Magnetic moments of Cr2V4O13 (Fmmm)

The starting structure is that of V6O13 (Fmmm), with the V on one of its sites replaced by Cr.

VASP relaxed the atoms and the lattice in PBE+U, with PBE PAW potentials (O, V_pv, Cr_pv), a 520 eV cutoff, Gaussian smearing of 0.05 eV, U = 3.25 eV on V d, U = 3.7 eV on Cr d and 6×6×6 k-points along the computed cell's own vectors. r2SCAN was run once at that geometry, with no U, from the same starting spins. Its potential for Cr has the 3p shell in the core. The spins are collinear and spin–orbit coupling is left out, so no moment has an orbital part. An atom's moment is the part within a sphere round it, so the atoms' moments needn't add up to the cell's. In a test, such moments on V to Ni lay typically 0.2 to 0.4 μB from measured ordered moments. In a test, a search of spin orders like the one below ended with antiparallel spins for three in four known antiferromagnets, and with parallel ones for seven in eight ferromagnets.

Computing times, on virtual CPUs of a shared server
Method | k-points | Work | Runs | Total CPU time
PBE+U (VASP) | 6×6×6 | 1 cell of 19 atoms, relaxed | 6 | 9 h
r2SCAN (VASP) | 6×6×6 | 1 cell of 19 atoms, fixed geometry | 1 | 84 min
A total includes any relaxation, mostly from another method's geometry, and further runs for band edges, spin states, other properties or references, whose cells and meshes can differ.

A machine-learned potential finds that the relaxed structure, once disturbed, distorts and gains about 15 meV per atom or more. In a metal, r2SCAN tends to overstate moments. The PBE+U formation energy is against the pure elements, each relaxed by the same method but with no U on V or Cr. It includes the fitted corrections of Wang et al. (2021) that the Materials Project uses: −0.687 eV for each O, −1.700 eV for each V and −1.999 eV for each Cr. In a test on known compounds, such values lay typically 0.05 eV per atom from measured enthalpies, and over 0.18 in one case of ten. It doesn't show whether the crystal is stable against other compounds.

The crystal is orthorhombic (Fmmm). Its 19-atom cell in extended XYZ format, in Å:
19
Lattice="3.7933 0 0 -1.8967 -5.9601 0 -1.8967 0 -10.0368" pbc="T T T"
O 1.897 -4.146 -2.002
O 0 -4.146 -8.034
O 1.897 -2.197 0
O 1.897 -2.102 -4.061
O 0 -3.763 0
O 0 -3.858 -4.061
O -1.897 -3.858 -5.976
O 0 0 -3.995
O 0 -2.102 -5.976
O 0 0 0
O -1.897 -1.814 -8.034
O 1.897 0 -6.042
O 0 -1.814 -2.002
V 0 -4.192 -6.366
V -1.897 -4.192 -3.671
V 0 -1.769 -3.671
V 1.897 -1.769 -6.366
Cr 1.897 -4.143 0
Cr 0 -1.817 0

Spin moments in μB, in the same order of atoms:
PBE+U: −0.11 −0.11 −0.18 −0.03 −0.18 −0.03 −0.03 −0.18 −0.03 −0.42 −0.11 −0.18 −0.11 0.67 0.67 0.67 0.67 2.49 2.49
r2SCAN: −0.10 −0.10 −0.08 −0.01 −0.08 −0.01 −0.01 −0.13 −0.01 −0.35 −0.10 −0.13 −0.10 0.62 0.62 0.62 0.62 2.30 2.30

Property | Method and value
Net spin moment of the 19-atom cell | PBE+U gives 6.00 μB, r2SCAN gives 6.00 μB
Formation energy | PBE+U gives −2.209 eV/atom
Volume | PBE+U gives 11.94 Å³ per atom

In PBE+U the state given has antiparallel spins that don't cancel, and no gap or one of under 0.1 eV. Its spins started with sizes of 3 μB on V and 4 μB on Cr. The crystal was first relaxed from a start with parallel spins, and two other patterns of signs were then tried at that geometry. The first state is the one given. The nearest other had antiparallel spins that cancel, and lay 208 meV per atom of Cr or V above it. An order that wasn't tried may lie lower. The relaxation kept the symmetry of the atoms and their starting spins. Any distortions of under 0.02 Å were then averaged out.